Crystal record: Al7InP6As2 (C2)

This crystal was modelled from In4P3As (I212121; itself made from InP by substitution) by replacing 87.5% of the In by Al in an ordered pattern.

The geometry is from PBE (our DFT code, 420 eV cutoff) under symmetry constraints. Single-point runs followed with the hybrid HSEsol (VASP). Values from the machine-learned potential PET-MAD-S 1.6+D3(BJ) follow a separate relaxation.

The formation energy's elemental references include orthorhombic P.

Property | Method and value
Band gap (eV) | PBE gives 1.59, HSEsol gives 2.18
Formation energy (eV/atom) | PBE gives −0.545, PET-MAD-S 1.6+D3(BJ) gives −0.635
Volume per atom (Å³) | PBE gives 22.11, PET-MAD-S 1.6+D3(BJ) gives 21.38
Mean static permittivity | PBE gives 11.1

In PBE the gap is nearly direct; the valence edge is mainly P p and As p.

At 0 K, PBE finds no imaginary vibration at the zone centre. Its PBE energy of mixing from In4P3As and Al4P3As in the I212121 structure is +7 meV/atom.

The crystal is monoclinic (C2). Its primitive cell in POSCAR format:
Al7InP6As2
1.0
-5.6159 0 -0.0017
0 5.6151 0
2.8045 -2.8075 -11.2184
P As Al In
6 2 7 1
Direct
0.1843 0.4405 0.3749
0.5522 0.3016 0.129
0.9478 0.1725 0.871
0.3157 0.0656 0.6251
0.0798 0.8292 0.1324
0.4202 0.6968 0.8676
0.8091 0.559 0.6249
0.6909 0.9341 0.3751
0.25 0.9966 0
0.6217 0.8821 0.75
0.0124 0.7513 0.5028
0.3717 0.6176 0.25
0.1283 0.3676 0.75
0.4876 0.2485 0.4972
0.8783 0.1321 0.25
0.75 0.505 0

Computing times, on virtual CPUs of a shared Intel Xeon (Granite Rapids) server
Method | k-points | One run
PBE (our DFT code) | 4×4×4 | 2.2 min on 1 CPU
HSEsol (VASP) | 2×2×2 | not given
PET-MAD-S 1.6+D3(BJ) | n/a | under 1 s on 1 CPU
One run is the wall time to compute the 16-atom cell from scratch, at fixed geometry with those k-points, plus any analysis of its bands, orbitals and charges, which differs between methods.